Computed properties of Zn2Sn4Se5Te (P3m1)

This crystal was derived from Pb2Sn4Se5Te (P3m1; itself made from PbSn2Se3 by substitution) by replacing Pb by Ge, then replacing Ge by Zn.

The geometry is from PBEsol (GPAW, 550 eV cutoff) under symmetry constraints. Values from the machine-learned potential PET-OMAD-S follow a separate relaxation.

Computing times, on virtual CPUs of a shared AMD EPYC server
Method | k-points | One run
PBEsol (GPAW) | 8×8×2 | 3.5 min on 8 CPUs
HSE06 (VASP) | 5×5×1 | not given
PET-OMAD-S | n/a | under 1 s on 1 CPU
One run is the wall time to compute the 12-atom cell from scratch, at fixed geometry with those k-points, plus any analysis of its bands, orbitals and charges, which differs between methods.

A machine-learned potential finds that this structure, once disturbed, distorts and gains at least 57 meV per atom.

Trigonal, P3m1 (No. 156), with a = 4.092 Å, c = 20.022 Å
Se 1c (2/3, 1/3, 0.0749), 1a (0, 0, 0.4295), 1b (1/3, 2/3, 0.2526), 1c (2/3, 1/3, 0.5646), 1b (1/3, 2/3, 0.7418)
Sn 1c (2/3, 1/3, 0.3422), 1a (0, 0, 0.1667), 1c (2/3, 1/3, 0.8312), 1a (0, 0, 0.6560)
Te 1a (0, 0, 0.9298)
Zn 1b (1/3, 2/3, 0.0102), 1b (1/3, 2/3, 0.5005)

At 0 K, PET-OMAD-S finds it unstable against strain.

Property | PBEsol | PET-OMAD-S
Formation energy (eV/atom) | −0.364 | −0.386
Volume per atom (Å³) | 24.19 | 24.32

It has no band gap in PBEsol. r2SCAN in the program VASP has no result, as its relaxation didn't settle in 14 steps. The hybrid r2SCANh in the program VASP has no result, as it ends with partly filled bands, in which exact exchange at long range can trap a run.